Relaxed structures: CdZnSn2As4

One point defect at a time was put into CdZnSn2As4: Zn vacancy; Sn-on-As antisite. The perfect cell has 40 atoms. Its lattice was held, and the atoms relaxed.

CdZnSn2As4 (I-4), relaxed in vdW-DF3-opt1 (Quantum ESPRESSO):
{"group": "I-4", "cell": {"a": 5.95, "c": 11.884}, "sites": [["As", "8g", 0.2375, 0.7376, 0.3698], ["Cd", "2a", 0, 0, 0], ["Sn", "2b", 0, 0, 0.5], ["Sn", "2d", 0, 0.5, 0.75], ["Zn", "2c", 0, 0.5, 0.25]]}

CdZnSn2As4 (I-4), relaxed in r2SCAN+D3(BJ) (our DFT code):
{"group": "I-4", "cell": {"a": 5.961, "c": 11.869}, "sites": [["As", "8g", 0.2377, 0.7402, 0.3698], ["Cd", "2a", 0, 0, 0], ["Sn", "2b", 0, 0, 0.5], ["Sn", "2d", 0, 0.5, 0.75], ["Zn", "2c", 0, 0.5, 0.25]]}

CdZnSn2As4 (I-4), relaxed in HSE06 (VASP):
{"group": "I-4", "cell": {"a": 6.002, "c": 11.925}, "sites": [["As", "8g", 0.2388, 0.7431, 0.3702], ["Cd", "2a", 0, 0, 0], ["Sn", "2b", 0, 0, 0.5], ["Sn", "2d", 0, 0.5, 0.75], ["Zn", "2c", 0, 0.5, 0.25]]}

CdZnSn2As4 (I-4), relaxed in r2SCANh (VASP):
{"group": "I-4", "cell": {"a": 5.976, "c": 11.893}, "sites": [["As", "8g", 0.238, 0.7418, 0.3699], ["Cd", "2a", 0, 0, 0], ["Sn", "2b", 0, 0, 0.5], ["Sn", "2d", 0, 0.5, 0.75], ["Zn", "2c", 0, 0.5, 0.25]]}

A neutral Zn vacancy in CdZnSn2As4 (I-4), 40-atom cell, relaxed in r2SCAN (our DFT code):
{"group": "I-4", "cell": {"a": 13.401, "c": 11.936}, "sites": [["As", "8g", 0.0405, 0.8658, 0.1049], ["As", "8g", 0.0424, 0.3465, 0.3805], ["As", "8g", 0.0529, 0.8444, 0.6228], ["As", "8g", 0.0555, 0.3515, 0.8796], ["As", "8g", 0.2427, 0.7484, 0.3772], ["Cd", "2c", 0, 0.5, 0.25], ["Cd", "8g", 0.1013, 0.1919, 0.7573], ["Sn", "2b", 0, 0, 0.5], ["Sn", "2d", 0, 0.5, 0.75], ["Sn", "8g", 0.0955, 0.1999, 0.2461], ["Sn", "8g", 0.1008, 0.7024, 0.0026], ["Zn", "8g", 0.1014, 0.7005, 0.5014]]}

A neutral Zn vacancy in CdZnSn2As4 (I-4), 40-atom cell, relaxed in PBEsol (our DFT code):
{"group": "I-4", "cell": {"a": 13.333, "c": 11.903}, "sites": [["As", "8g", 0.0391, 0.8713, 0.1006], ["As", "8g", 0.0421, 0.3469, 0.3801], ["As", "8g", 0.052, 0.8431, 0.6233], ["As", "8g", 0.056, 0.3504, 0.8798], ["As", "8g", 0.2407, 0.7494, 0.3758], ["Cd", "2c", 0, 0.5, 0.25], ["Cd", "8g", 0.101, 0.1902, 0.7592], ["Sn", "2b", 0, 0, 0.5], ["Sn", "2d", 0, 0.5, 0.75], ["Sn", "8g", 0.0949, 0.1992, 0.2452], ["Sn", "8g", 0.1016, 0.7039, 0.0026], ["Zn", "8g", 0.101, 0.7002, 0.5014]]}

A neutral Zn vacancy in CdZnSn2As4 (I-4), 40-atom cell, relaxed in vdW-DF3-opt1 (Quantum ESPRESSO):
{"group": "I-4", "cell": {"a": 13.304, "c": 11.884}, "sites": [["As", "8g", 0.0391, 0.8705, 0.1011], ["As", "8g", 0.0422, 0.347, 0.3806], ["As", "8g", 0.0522, 0.843, 0.623], ["As", "8g", 0.0563, 0.3507, 0.8798], ["As", "8g", 0.2406, 0.7491, 0.3762], ["Cd", "2c", 0, 0.5, 0.25], ["Cd", "8g", 0.1011, 0.1903, 0.7589], ["Sn", "2b", 0, 0, 0.5], ["Sn", "2d", 0, 0.5, 0.75], ["Sn", "8g", 0.095, 0.1994, 0.2456], ["Sn", "8g", 0.1014, 0.7038, 0.0022], ["Zn", "8g", 0.1009, 0.7001, 0.5014]]}

A neutral Zn vacancy in CdZnSn2As4 (I-4), 40-atom cell, relaxed in r2SCAN+D3(BJ) (our DFT code):
{"group": "I-4", "cell": {"a": 13.33, "c": 11.869}, "sites": [["As", "8g", 0.0399, 0.8675, 0.1032], ["As", "8g", 0.0426, 0.3465, 0.3805], ["As", "8g", 0.0528, 0.8441, 0.6229], ["As", "8g", 0.0555, 0.3514, 0.8798], ["As", "8g", 0.2421, 0.7486, 0.3769], ["Cd", "2c", 0, 0.5, 0.25], ["Cd", "8g", 0.1012, 0.1913, 0.7579], ["Sn", "2b", 0, 0, 0.5], ["Sn", "2d", 0, 0.5, 0.75], ["Sn", "8g", 0.0953, 0.1997, 0.2457], ["Sn", "8g", 0.101, 0.7029, 0.0026], ["Zn", "8g", 0.1012, 0.7004, 0.5014]]}

A neutral Sn-on-As antisite in CdZnSn2As4 (I-4), 40-atom cell, spin-polarized, relaxed in r2SCAN (our DFT code):
40
Lattice="2.9965 8.9894 -5.9681 8.9894 -2.9965 -5.9681 -2.9965 -8.9894 -5.9681" pbc="T T T"
Zn 6.045 -2.999 -14.909
Sn 8.993 -0.016 -14.923
As 7.385 -7.553 -13.491
As 4.568 -4.393 -13.497
As 7.446 -1.567 -13.477
Cd 6.004 0.033 -11.986
Sn 8.978 2.971 -11.953
Cd 5.992 -5.966 -11.925
Sn 2.972 -3.017 -11.947
Sn 8.98 -2.986 -11.865
Cd 11.968 5.974 -11.925
As 4.468 -1.468 -10.458
As 4.429 -7.435 -10.383
As 1.533 -4.604 -10.442
As 1.578 1.427 -10.398
As 7.543 1.439 -10.382
As 10.391 4.514 -10.403
As 7.523 -4.529 -10.341
Zn 3.172 0.084 -9.083
Zn 2.965 -5.994 -8.991
Sn -0.008 -3.037 -8.971
Sn 6.016 3.033 -8.954
Sn 5.953 -3.001 -8.921
Zn 8.947 0.013 -8.907
As 1.533 -7.394 -7.529
As 4.398 -4.602 -7.523
Sn 1.714 -1.405 -7.528
As 7.521 -1.441 -7.502
As 4.471 1.447 -7.543
As 1.556 4.548 -7.53
As 4.425 7.417 -7.52
Sn -0.033 -5.97 -5.993
Sn 5.992 0.01 -5.963
Cd 2.953 2.935 -5.99
Cd 3.104 -3.082 -5.833
As 1.383 -4.438 -4.401
As 4.594 -1.524 -4.36
As 1.382 1.595 -4.358
Zn -0.031 -2.976 -2.976
Sn 2.968 0.021 -2.969

A neutral Sn-on-As antisite in CdZnSn2As4 (I-4), 40-atom cell, spin-polarized, relaxed in PBEsol (our DFT code):
40
Lattice="2.9812 8.9437 -5.9513 8.9437 -2.9812 -5.9513 -2.9812 -8.9437 -5.9513" pbc="T T T"
Zn 6.015 -2.984 -14.869
Sn 8.947 -0.015 -14.88
As 7.33 -7.509 -13.457
As 4.567 -4.371 -13.456
As 7.393 -1.558 -13.436
Cd 5.974 0.036 -11.954
Cd 5.959 -5.938 -11.89
Sn 2.956 -3.002 -11.915
Sn 8.937 2.953 -11.919
Cd 11.908 5.941 -11.894
Sn 8.937 -2.978 -11.842
As 4.408 -7.38 -10.354
As 1.524 -4.593 -10.409
As 4.448 -1.44 -10.432
As 1.565 1.406 -10.376
As 7.503 1.418 -10.354
As 10.344 4.511 -10.372
As 7.484 -4.521 -10.317
Zn 3.153 0.097 -9.07
Zn 2.949 -5.966 -8.966
Sn -0.005 -3.017 -8.942
Sn 5.918 -2.985 -8.897
Zn 8.892 0.013 -8.886
Sn 5.982 3.02 -8.926
As 1.543 -7.356 -7.506
As 4.359 -4.58 -7.497
Sn 1.742 -1.4 -7.503
As 7.503 -1.438 -7.48
As 4.431 1.44 -7.513
As 1.573 4.521 -7.504
As 4.385 7.379 -7.499
Sn -0.036 -5.937 -5.98
Cd 2.936 2.916 -5.967
Sn 5.962 0.005 -5.947
Cd 3.087 -3.081 -5.807
As 1.369 -4.399 -4.384
As 4.57 -1.535 -4.349
As 1.372 1.603 -4.35
Zn -0.037 -2.958 -2.966
Sn 2.951 0.02 -2.962

A neutral Sn-on-As antisite in CdZnSn2As4 (I-4), 40-atom cell, spin-polarized, relaxed in r2SCAN+D3(BJ) (our DFT code):
40
Lattice="2.9806 8.9417 -5.9343 8.9417 -2.9806 -5.9343 -2.9806 -8.9417 -5.9343" pbc="T T T"
Zn 6.016 -2.982 -14.825
Sn 8.946 -0.015 -14.84
As 7.343 -7.512 -13.416
As 4.548 -4.367 -13.422
As 7.408 -1.56 -13.401
Cd 5.959 -5.933 -11.858
Sn 2.955 -3.003 -11.879
Cd 5.973 0.033 -11.921
Sn 8.93 2.953 -11.886
Cd 11.904 5.941 -11.857
Sn 8.935 -2.974 -11.798
As 1.522 -4.583 -10.384
As 4.445 -1.46 -10.402
As 4.405 -7.393 -10.324
As 7.482 -4.508 -10.281
As 1.569 1.417 -10.34
As 7.502 1.428 -10.323
As 10.335 4.491 -10.343
Zn 3.157 0.085 -9.037
Zn 2.949 -5.961 -8.941
Sn -0.006 -3.019 -8.919
Sn 5.92 -2.985 -8.87
Zn 8.896 0.014 -8.855
Sn 5.985 3.019 -8.903
As 1.528 -7.352 -7.487
As 4.371 -4.579 -7.481
Sn 1.713 -1.397 -7.486
As 7.482 -1.433 -7.459
As 4.447 1.439 -7.501
As 1.551 4.524 -7.489
As 4.399 7.377 -7.478
Sn -0.034 -5.937 -5.96
Cd 2.934 2.915 -5.957
Sn 5.96 0.01 -5.929
Cd 3.088 -3.066 -5.797
As 1.373 -4.412 -4.374
As 4.571 -1.517 -4.332
As 1.372 1.589 -4.331
Zn -0.03 -2.96 -2.959
Sn 2.952 0.022 -2.951
